Relaxed structures: HfZrGeSnO8

In HfZrGeSnO8, one Sn atom in 4 was replaced by Al, Ga or In. All runs used one cell of 48 atoms, in which the atoms and the lattice relaxed.

Al substituting for Sn in HfZrGeSnO8 (I-4), 1 in 4, spin-polarized, relaxed in PBEsol:
{"group": "I-4", "cell": {"a": 7.007, "c": 20.983}, "sites": [["Al", "2a", 0, 0, 0], ["Ge", "8g", 0.2478, 0.7513, 0.3755], ["Hf", "4e", 0, 0, 0.2512], ["Hf", "4f", 0, 0.5, 0.5006], ["O", "8g", 0.0309, 0.777, 0.3319], ["O", "8g", 0.0316, 0.2793, 0.5807], ["O", "8g", 0.0337, 0.2869, 0.0825], ["O", "8g", 0.035, 0.7745, 0.8321], ["O", "8g", 0.0468, 0.2258, 0.9585], ["O", "8g", 0.0529, 0.7417, 0.7049], ["O", "8g", 0.0533, 0.7437, 0.2059], ["O", "8g", 0.0547, 0.2413, 0.4558], ["Sn", "2b", 0, 0, 0.5], ["Sn", "2c", 0, 0.5, 0.25], ["Sn", "2d", 0, 0.5, 0.75], ["Zr", "8g", 0.2447, 0.2453, 0.8765]]}
